LiNdNi6O8 (Pmm2)

The starting structure is that of NaLuPd6O8 (Pm-3), with Lu replaced by Nd, Pd replaced by Ni, and Na replaced by Li.

Method
VASP relaxed the atoms and the lattice in PBE+U, with PBE PAW potentials (Li_sv, O, Ni_pv, Nd_3), a 520 eV cutoff, Gaussian smearing of 0.05 eV, U = 6.2 eV on Ni d and 4×4×4 k-points along the computed cell's own vectors. r2SCAN was run once at that geometry, with no U, from the same starting spins. The spins are collinear and spin–orbit coupling is left out, so no moment has an orbital part. An atom's moment is the part within a sphere round it, so the atoms' moments needn't add up to the cell's. In a test, such moments on V to Ni lay typically 0.2 to 0.4 μB from measured ordered moments. In a test, a search of spin orders like the one below ended with antiparallel spins for three in four known antiferromagnets, and with parallel ones for seven in eight ferromagnets.

Computing times, on virtual CPUs of a shared server
Method | k-points | Work | Runs | Total CPU time
PBE+U (VASP) | 4×4×4 | 1 cell of 16 atoms, relaxed | 11 | 13 h
r2SCAN (VASP) | 4×4×4 | 1 cell of 16 atoms, fixed geometry | 1 | 50 min
A total includes any relaxation, mostly from another method's geometry, and further runs for band edges, spin states, other properties or references, whose cells and meshes can differ.

The 4f electrons of Nd are frozen in the core, as in Nd³⁺, so no computed moment includes theirs. By Hund's rules the free ion has 3.27 μB, from spin and orbit together, and a crystal's field can lower that. The PBE+U formation energy is against the pure elements, each relaxed by the same method but with no U on Ni. It includes the fitted corrections of Wang et al. (2021) that the Materials Project uses: −0.687 eV for each O and −2.541 eV for each Ni. In a test on known compounds, such values lay typically 0.05 eV per atom from measured enthalpies, and over 0.18 in one case of ten. It doesn't show whether the crystal is stable against other compounds.

Results
Property | Method and value
Net spin moment of the 16-atom cell, without the 4f electrons of Nd | PBE+U gives 0.00 μB, r2SCAN gives 0.14 μB
Formation energy | PBE+U gives −1.349 eV/atom
Volume | PBE+U gives 11.42 Å³ per atom

In PBE+U the state given has antiparallel spins that cancel, and a gap at the computed k-points. Its spins started with sizes of 3 μB on Ni. The crystal was first relaxed from a start with parallel spins, and two other patterns of signs were then tried at that geometry. The lower lay 84 meV per atom of Ni below the first state, so it was relaxed in its turn and is the one given. The first had parallel spins, with a net moment of 7.50 μB for this cell. An order that wasn't tried may lie lower. The relaxation kept the symmetry of the atoms and their starting spins. Any distortions of under 0.02 Å were then averaged out. The crystal started in the space group Pm-3 and ended in Pmm2. That change may belong to this one state at 0 K, and need not be seen in a sample. r2SCAN reached another spin state than PBE+U did.

Structure
The crystal is orthorhombic, Pmm2 (No. 25), with a = 5.664 Å, b = 5.671 Å, c = 5.688 Å. These and the sites are of the conventional cell, and the computed one has 16 atoms.

Element | Site | Position | Spin moment in PBE+U, without the 4f electrons of Nd (μB) | Spin moment in r2SCAN, without the 4f electrons of Nd (μB)
Li | 1d | 1/2, 1/2, 0.5509 | 0.00 | 0.00
O | 4i | 0.2532, 0.2513, 0.7455 | −0.02 | 0.00
O | 4i | 0.2481, 0.2456, 0.2444 | 0.02 | 0.00
Ni | 1b | 0, 1/2, 0.2597 | 1.72 | −0.05
Ni | 2e | 0.2617, 0, 0.4962 | 1.72 | 0.93
Ni | 2h | 1/2, 0.2600, 0.0033 | −1.73 | −0.86
Ni | 1b | 0, 1/2, 0.7398 | −1.72 | 0.00
Nd | 1a | 0, 0, 0.9911 | 0.00 | 0.00